Relaxed structures: Sr2Pd2In

A uniaxial stress strained Sr2Pd2In along [001]. Positive strain is tensile. The atoms and the rest of the lattice relaxed, so that the only stress is the imposed one.

Sr2Pd2In (C2/c), relaxed in r2SCAN (our DFT code):
{"group": "C2/c", "cell": {"a": 10.465, "b": 6.049, "c": 8.354, "beta": 103.68}, "sites": [["In", "4e", 0, 0.1333, 0.25], ["Pd", "8f", 0.1338, 0.1367, 0.0031], ["Sr", "8f", 0.1483, 0.359, 0.6473]]}

Sr2Pd2In (C2/c), relaxed in PBEsol (our DFT code):
{"group": "C2/c", "cell": {"a": 10.315, "b": 5.982, "c": 8.29, "beta": 103.68}, "sites": [["In", "4e", 0, 0.1344, 0.25], ["Pd", "8f", 0.1342, 0.1366, 0.0032], ["Sr", "8f", 0.1482, 0.3593, 0.6472]]}

Sr2Pd2In (C2/c), relaxed in r2SCAN+rVV10 (our DFT code):
{"group": "C2/c", "cell": {"a": 10.396, "b": 6.011, "c": 8.315, "beta": 103.8}, "sites": [["In", "4e", 0, 0.1356, 0.25], ["Pd", "8f", 0.134, 0.1364, 0.0028], ["Sr", "8f", 0.1481, 0.3587, 0.6471]]}

Sr2Pd2In (C2/c), relaxed in PBE (SIESTA):
{"group": "C2/c", "cell": {"a": 10.598, "b": 6.071, "c": 8.442, "beta": 104.04}, "sites": [["In", "4e", 0, 0.1379, 0.25], ["Pd", "8f", 0.1363, 0.1389, 0.0031], ["Sr", "8f", 0.148, 0.3572, 0.6473]]}

Sr2Pd2In (C2/c), -0.8% uniaxial strain along [001], relaxed in r2SCAN (our DFT code):
{"group": "C2/c", "cell": {"a": 10.499, "b": 6.062, "c": 8.29, "beta": 103.61}, "sites": [["In", "4e", 0, 0.1337, 0.75], ["Pd", "8f", 0.1342, 0.137, 0.5029], ["Sr", "8f", 0.1483, 0.3591, 0.1474]]}

Sr2Pd2In (C2/c), -0.8% uniaxial strain along [001], relaxed in PBEsol (our DFT code):
{"group": "C2/c", "cell": {"a": 10.35, "b": 5.995, "c": 8.223, "beta": 103.6}, "sites": [["In", "4e", 0, 0.135, 0.25], ["Pd", "8f", 0.1346, 0.1369, 0.0029], ["Sr", "8f", 0.1482, 0.3595, 0.6472]]}

Sr2Pd2In (C2/c), -0.8% uniaxial strain along [001], relaxed in PBE (SIESTA):
{"group": "C2/c", "cell": {"a": 10.636, "b": 6.084, "c": 8.376, "beta": 103.94}, "sites": [["In", "4e", 0, 0.1382, 0.25], ["Pd", "8f", 0.1366, 0.1392, 0.0029], ["Sr", "8f", 0.148, 0.3575, 0.6473]]}

Sr2Pd2In (C2/c), +0.8% uniaxial strain along [001], relaxed in r2SCAN (our DFT code):
{"group": "C2/c", "cell": {"a": 10.429, "b": 6.035, "c": 8.424, "beta": 103.77}, "sites": [["In", "4e", 0, 0.1328, 0.75], ["Pd", "8f", 0.1334, 0.1364, 0.5032], ["Sr", "8f", 0.1483, 0.3589, 0.1472]]}

Sr2Pd2In (C2/c), +0.8% uniaxial strain along [001], relaxed in PBEsol (our DFT code):
{"group": "C2/c", "cell": {"a": 10.283, "b": 5.968, "c": 8.355, "beta": 103.76}, "sites": [["In", "4e", 0, 0.1338, 0.75], ["Pd", "8f", 0.1339, 0.1363, 0.5034], ["Sr", "8f", 0.1482, 0.3592, 0.1472]]}

Sr2Pd2In (C2/c), +0.8% uniaxial strain along [001], relaxed in PBE (SIESTA):
{"group": "C2/c", "cell": {"a": 10.563, "b": 6.058, "c": 8.511, "beta": 104.13}, "sites": [["In", "4e", 0, 0.1375, 0.25], ["Pd", "8f", 0.1359, 0.1386, 0.0033], ["Sr", "8f", 0.148, 0.3569, 0.6472]]}

Sr2Pd2In (C2/c), +1.6% uniaxial strain along [001], relaxed in r2SCAN (our DFT code):
{"group": "C2/c", "cell": {"a": 10.397, "b": 6.022, "c": 8.491, "beta": 103.85}, "sites": [["In", "4e", 0, 0.1322, 0.75], ["Pd", "8f", 0.1331, 0.136, 0.5034], ["Sr", "8f", 0.1483, 0.3589, 0.1471]]}

Sr2Pd2In (C2/c), +1.6% uniaxial strain along [001], relaxed in PBEsol (our DFT code):
{"group": "C2/c", "cell": {"a": 10.251, "b": 5.955, "c": 8.422, "beta": 103.84}, "sites": [["In", "4e", 0, 0.1331, 0.75], ["Pd", "8f", 0.1335, 0.136, 0.5037], ["Sr", "8f", 0.1482, 0.3593, 0.1471]]}

Sr2Pd2In (C2/c), +1.6% uniaxial strain along [001], relaxed in r2SCAN+rVV10 (our DFT code):
{"group": "C2/c", "cell": {"a": 10.33, "b": 5.986, "c": 8.446, "beta": 103.93}, "sites": [["In", "4e", 0, 0.1344, 0.75], ["Pd", "8f", 0.1333, 0.1358, 0.5032], ["Sr", "8f", 0.148, 0.3586, 0.1469]]}

Sr2Pd2In (C2/c), +1.6% uniaxial strain along [001], relaxed in PBE (SIESTA):
{"group": "C2/c", "cell": {"a": 10.525, "b": 6.046, "c": 8.579, "beta": 104.22}, "sites": [["In", "4e", 0, 0.1371, 0.75], ["Pd", "8f", 0.1356, 0.1382, 0.5035], ["Sr", "8f", 0.148, 0.3568, 0.1472]]}

Sr2Pd2In (C2/c), +1.6% uniaxial strain along [001], other dimensions held, relaxed in r2SCAN (our DFT code):
{"group": "C2/c", "cell": {"a": 10.472, "b": 6.049, "c": 8.491, "beta": 103.9}, "sites": [["In", "4e", 0, 0.1309, 0.75], ["Pd", "8f", 0.1332, 0.1364, 0.5037], ["Sr", "8f", 0.1484, 0.359, 0.1472]]}

Sr2Pd2In (C2/c), +1.6% uniaxial strain along [001], other dimensions held, relaxed in PBEsol (our DFT code):
{"group": "C2/c", "cell": {"a": 10.325, "b": 5.981, "c": 8.422, "beta": 103.88}, "sites": [["In", "4e", 0, 0.1318, 0.75], ["Pd", "8f", 0.1337, 0.1364, 0.5039], ["Sr", "8f", 0.1483, 0.3594, 0.1471]]}

Sr2Pd2In (C2/c), +1.6% uniaxial strain along [001], other dimensions held, relaxed in PBE (SIESTA):
{"group": "C2/c", "cell": {"a": 10.607, "b": 6.071, "c": 8.579, "beta": 104.25}, "sites": [["In", "4e", 0, 0.1357, 0.25], ["Pd", "8f", 0.1358, 0.1388, 0.0037], ["Sr", "8f", 0.1481, 0.3569, 0.6472]]}
